Relaxed structures: Mo2SSe3

A uniaxial stress strained a sheet of Mo2SSe3 along a shortest lattice vector. Positive strain is tensile. The atoms and the rest of the lattice relaxed, so that the only stress is the imposed one.

A sheet of Mo2SSe3, +0.8% uniaxial strain along a shortest lattice vector, relaxed in PBEsol (VASP):
6
Lattice="3.2617 0 0 0 5.5905 0 0 0 16.3959" pbc="T T F"
Se 0 1.864 6.508
S 1.631 4.656 6.679
Mo 1.631 0.917 8.184
Mo 0 3.746 8.186
Se 0 1.864 9.848
Se 1.631 4.656 9.882

A sheet of Mo2SSe3, +1.6% uniaxial strain along a shortest lattice vector, relaxed in PBEsol (VASP):
6
Lattice="3.2876 0 0 0 5.5802 0 0 0 16.3959" pbc="T T F"
Se 0 1.86 6.511
S 1.644 4.646 6.683
Mo 1.644 0.918 8.184
Mo 0 3.742 8.186
Se 0 1.859 9.844
Se 1.644 4.646 9.878

A sheet of Mo2SSe3, +3.2% uniaxial strain along a shortest lattice vector, relaxed in PBEsol (VASP):
6
Lattice="3.3393 0 0 0 5.5584 0 0 0 16.3959" pbc="T T F"
Se 0 1.85 6.518
S 1.67 4.625 6.69
Mo 1.67 0.919 8.184
Mo 0 3.733 8.186
Se 0 1.85 9.837
Se 1.67 4.625 9.871

A sheet of Mo2SSe3, +3.2% uniaxial strain along a shortest lattice vector, other dimensions held, relaxed in PBEsol (VASP):
6
Lattice="3.3393 0 0 0 5.6005 0 0 0 16.3959" pbc="T T F"
Se 0 1.865 6.523
S 1.67 4.661 6.694
Mo 1.67 0.923 8.184
Mo 0 3.76 8.186
Se 0 1.865 9.832
Se 1.67 4.661 9.868
